Ga4Si3GeTe4 (Cm)

Ga4Si3GeTe4 was derived from GaGeTe (R-3m) by replacing 75% of the Ge by Si in an ordered pattern.

Method
Structure relaxed by r2SCAN+rVV10 in our DFT code. Also run on that structure: the hybrid HSE06 (our DFT code). Relaxed separately: rVV10 (our DFT code).

Computing times, on virtual CPUs of a shared AMD EPYC server
Method | k-points | One run
r2SCAN+rVV10 (our DFT code) | 6×4×6 | 93 s on 2 CPUs
rVV10 (our DFT code) | 6×4×6 | 1.9 min on 1 CPU
HSE06 (our DFT code) | 4×2×4 | 1.7 min on 2 CPUs
DD-RSH-CAM (VASP) | 4×2×4 | not given
One run is the wall time to compute the 12-atom cell from scratch, at fixed geometry with those k-points, plus any analysis of its bands, orbitals and charges, which differs between methods. One run of DD-RSH-CAM (VASP) leaves out the run for its permittivity.

Spin-orbit coupling is left out of the properties listed below, though the crystal holds Te.

Structure
The crystal is monoclinic (Cm). Its primitive cell in extended XYZ format, in Å:
12
Lattice="2.0011 -3.466 0 5.9935 3.4603 0.0002 -1.9992 1.1565 11.6335" pbc="T T T"
Ga -0.002 -0.001 8.568
Ga 3.995 -0.004 8.605
Ga 6.007 1.157 3.058
Ga 1.99 1.149 3.051
Si 0 0 6.176
Si 6.019 1.164 5.446
Si 1.975 1.14 5.436
Ge 3.996 -0.003 6.18
Te 3.998 2.308 1.786
Te 2.003 -1.154 1.755
Te 1.989 -1.163 9.865
Te 4.001 2.31 9.877

Stability
At 0 K, r2SCAN+rVV10 finds no imaginary vibration at the zone centre.

Properties
Property | Method and value
Band gap (eV) | r2SCAN+rVV10 gives 0.72, HSE06 gives 1.10, rVV10 gives 0.25
Formation energy (eV/atom) | r2SCAN+rVV10 gives −0.257, rVV10 gives −0.194
Volume per atom (Å³) | r2SCAN+rVV10 gives 26.85, rVV10 gives 27.94
Bulk modulus (GPa) | rVV10 gives 34
Harmonic-mean hole mass (m_e) | r2SCAN+rVV10 gives 0.23
Shear modulus (GPa) | rVV10 gives 22

Local-orbital vdW-DF in the program SIESTA disagrees on the volume per atom, giving 30.38 Å³.